Relaxed structures: Sc3Al2GaN6

One point defect at a time was put into Sc3Al2GaN6: N vacancy (site 2 of 4); Sc vacancy; Ga-on-Sc antisite. The perfect cell has 24 atoms. Its lattice was held, and the atoms relaxed.

Sc3Al2GaN6 (R3), relaxed in r2SCAN:
{"group": "R3", "cell": {"a": 5.78, "c": 15.578}, "sites": [["Al", "3a", 0, 0, 0.1655], ["Al", "3a", 0, 0, 0.4994], ["Ga", "3a", 0, 0, 0.8338], ["N", "3a", 0, 0, 0.0449], ["N", "3a", 0, 0, 0.379], ["N", "3a", 0, 0, 0.7093], ["N", "9b", 0.0006, 0.6573, 0.8656], ["Sc", "9b", 0.0016, 0.6676, 0.0038]]}

A neutral N vacancy (site 2 of 4) in Sc3Al2GaN6 (R3), 24-atom cell, spin-polarized, relaxed in r2SCAN:
23
Lattice="-5.0054 2.8899 0 -5.0054 -2.8899 0 1.6685 -2.8899 10.385" pbc="T T T"
N -6.708 -1.893 2.118
N -3.291 -1.914 2.118
N -5.018 0.917 2.118
Ga -5.005 -2.89 2.62
Al -6.674 0 2.638
Al -3.337 0 2.608
N -6.674 0 4.54
N -5.005 -2.89 4.584
Sc -6.748 -1.964 5.132
Sc -3.333 -1.844 5.132
Sc -4.936 0.918 5.132
N -6.649 -1.961 7.274
N -3.38 -1.931 7.274
N 0.017 -1.887 7.274
Al -3.337 0 7.721
Al -5.005 -2.89 7.783
Ga -1.668 -2.89 7.772
N -3.337 0 9.636
N -5.005 -2.89 9.672
N -1.668 -2.89 9.728
Sc -6.678 -1.94 10.313
Sc -3.346 -1.917 10.313
Sc 0.013 -1.923 10.313

A neutral N vacancy (site 2 of 4) in Sc3Al2GaN6 (R3), 24-atom cell, spin-polarized, relaxed in PBE:
23
Lattice="-5.0346 2.9067 0 -5.0346 -2.9067 0 1.6782 -2.9067 10.4563" pbc="T T T"
N -6.751 -1.901 2.127
N -3.305 -1.923 2.127
N -5.047 0.917 2.127
Ga -5.035 -2.907 2.636
Al -3.356 0 2.633
Al -6.713 0 2.656
N -5.035 -2.907 4.621
N -6.713 0 4.574
Sc -6.777 -1.97 5.167
Sc -3.352 -1.866 5.167
Sc -4.974 0.929 5.167
N -6.692 -1.981 7.313
N -3.404 -1.934 7.313
N 0.027 -1.898 7.313
Al -5.035 -2.907 7.834
Ga -1.678 -2.907 7.823
Al -3.356 0 7.782
N -5.035 -2.907 9.74
N -3.356 0 9.712
N -1.678 -2.907 9.801
Sc -6.715 -1.95 10.39
Sc -3.366 -1.93 10.39
Sc 0.012 -1.933 10.39

A neutral Sc vacancy in Sc3Al2GaN6 (R3), 24-atom cell, spin-polarized, relaxed in r2SCAN:
23
Lattice="-5.0054 2.8899 0 -5.0054 -2.8899 0 1.6685 -2.8899 10.385" pbc="T T T"
N -5.008 0.912 2.003
N -6.721 -1.892 2.133
N -3.287 -1.897 2.098
Ga -4.996 -2.952 2.606
Al -6.631 0.036 2.615
Al -3.386 0.022 2.614
N -4.995 -2.93 4.525
N -6.663 0.018 4.482
N -3.366 0 4.481
Sc -6.686 -1.929 5.11
Sc -3.332 -1.917 5.159
N -6.676 -1.976 7.264
N -3.38 -1.896 7.314
N 0.04 -1.901 7.447
Al -5.019 -2.857 7.777
Ga -1.678 -2.909 7.755
Al -3.305 -0.003 7.784
N -5.024 -2.912 9.655
N -1.641 -2.895 9.704
N -3.345 0.026 9.663
Sc -6.672 -1.933 10.344
Sc -3.343 -1.926 10.25
Sc -5 -4.811 10.381

A neutral Sc vacancy in Sc3Al2GaN6 (R3), 24-atom cell, spin-polarized, relaxed in PBE:
23
Lattice="-5.0346 2.9067 0 -5.0346 -2.9067 0 1.6782 -2.9067 10.4563" pbc="T T T"
N -5.038 0.912 2.023
N -6.766 -1.901 2.119
N -3.301 -1.906 2.097
Ga -5.029 -2.963 2.627
Al -6.676 0.029 2.63
Al -3.399 0.02 2.621
N -6.728 -0.006 4.503
N -3.357 -0.017 4.495
N -5.03 -2.917 4.555
Sc -6.725 -1.942 5.158
Sc -3.353 -1.934 5.19
N -6.714 -1.99 7.321
N -3.403 -1.902 7.356
N 0.048 -1.907 7.524
Al -5.044 -2.874 7.833
Ga -1.684 -2.919 7.81
Al -3.327 -0.003 7.843
N -5.049 -2.921 9.73
N -3.361 0.02 9.74
N -1.659 -2.911 9.786
Sc -3.363 -1.937 10.339
Sc -5.029 -4.838 10.434
Sc -6.71 -1.944 10.412

A neutral Ga-on-Sc antisite in Sc3Al2GaN6 (R3), 24-atom cell, relaxed in r2SCAN:
24
Lattice="-5.0054 2.8899 0 -5.0054 -2.8899 0 1.6685 -2.8899 10.385" pbc="T T T"
Sc -6.671 -1.922 0.008
N -5.007 0.913 2.014
N -3.284 -1.897 2.133
N -6.72 -1.891 2.174
Ga -4.993 -2.934 2.625
Al -6.636 0.034 2.647
Al -3.378 0.018 2.636
N -3.435 0.046 4.521
N -6.576 0.068 4.535
N -4.99 -2.996 4.571
Sc -6.678 -1.923 5.089
Sc -3.328 -1.918 5.139
Ga -4.995 0.958 5.207
N -6.682 -1.982 7.238
N 0.039 -1.907 7.198
N -3.386 -1.9 7.289
Al -5.024 -2.902 7.763
Ga -1.655 -2.9 7.755
Al -3.343 0.013 7.773
N -5.03 -2.921 9.647
N -1.638 -2.898 9.702
N -3.352 0.029 9.659
Sc -3.348 -1.928 10.247
Sc -6.673 -1.938 10.345

A neutral Ga-on-Sc antisite in Sc3Al2GaN6 (R3), 24-atom cell, relaxed in PBE:
24
Lattice="-5.0346 2.9067 0 -5.0346 -2.9067 0 1.6782 -2.9067 10.4563" pbc="T T T"
Sc -6.71 -1.932 0.003
N -5.036 0.912 2.027
N -3.298 -1.906 2.134
N -6.763 -1.899 2.17
Ga -5.024 -2.947 2.639
Al -3.393 0.017 2.648
Al -6.677 0.031 2.661
N -3.444 0.042 4.55
N -5.021 -3.003 4.606
N -6.623 0.062 4.566
Sc -6.717 -1.935 5.135
Sc -3.347 -1.928 5.177
Ga -5.024 0.963 5.239
N -6.721 -2 7.287
N -3.411 -1.908 7.33
N 0.044 -1.916 7.251
Al -5.051 -2.917 7.818
Ga -1.667 -2.916 7.813
Al -3.362 0.011 7.831
N -5.056 -2.935 9.718
N -3.371 0.026 9.732
N -1.652 -2.914 9.78
Sc -3.368 -1.94 10.329
Sc -6.711 -1.949 10.415
